Computed properties of AgHgI2 (P3m1)

AgHgI2 was built from AgCuBr2 (P3m1; itself made from CuCl by substitution) by replacing Br by I, then replacing Cu by Hg.

PBEsol: plane-wave DFT (VASP), gave the structure
PBE+SOC: plane-wave DFT (our DFT code), relaxed for itself
PET-OMAD-S: machine-learned potential, relaxed for itself
r2SCAN: meta-GGA DFT (our DFT code), relaxed for itself

Computing times, on virtual CPUs of a shared Intel Xeon (Granite Rapids) server
Method | k-points | One run
PBEsol (VASP) | 11×11×6 | not given
PBE+SOC (our DFT code) | 11×11×6 | 2.2 min on 2 CPUs
r2SCAN (our DFT code) | 11×11×6 | 2 min on 1 CPU
PET-OMAD-S | n/a | under 1 s on 1 CPU
One run is the wall time to compute the 4-atom cell from scratch, at fixed geometry with those k-points, plus any analysis of its bands, orbitals and charges, which differs between methods.

A machine-learned potential finds that this structure, once disturbed, distorts and gains at least 93 meV per atom. The density of states is a broadened average over interpolated bands, and can be 20% or more from the value at the Fermi level itself. The formation energy's elemental references include the I2 molecule. The Fermi velocity is from interpolated bands, which at times puts it 10 to 20% too low.

Trigonal, P3m1 (No. 156), with a = 4.555 Å, c = 8.430 Å
Hg 1b (1/3, 2/3, 0.649)
I 1a (0, 0, 0.456), 1b (1/3, 2/3, 0.016)
Ag 1a (0, 0, 0.130)

At 0 K, local-orbital PBEsol in the program SIESTA finds a vibration that is very soft or unstable.

Property | Method and value
Formation energy (eV/atom) | PBEsol gives −0.178, PBE+SOC gives −0.195, PET-OMAD-S gives −0.152, r2SCAN gives −0.204
Volume per atom (Å³) | PBEsol gives 37.86, PBE+SOC gives 41.85, PET-OMAD-S gives 38.39, r2SCAN gives 40.03
Density of states at E_F (states/eV per atom) | PBEsol gives 0.94, PBE+SOC gives 0.92, r2SCAN gives 1.00
Highest phonon at Γ (cm⁻¹) | PET-OMAD-S gives 114
Mean Fermi velocity (10⁵ m/s) | PBEsol gives 2.1, PBE+SOC gives 1.6, r2SCAN gives 1.9

It has no band gap in PBEsol, and the states at the Fermi level are mainly I p and Hg s.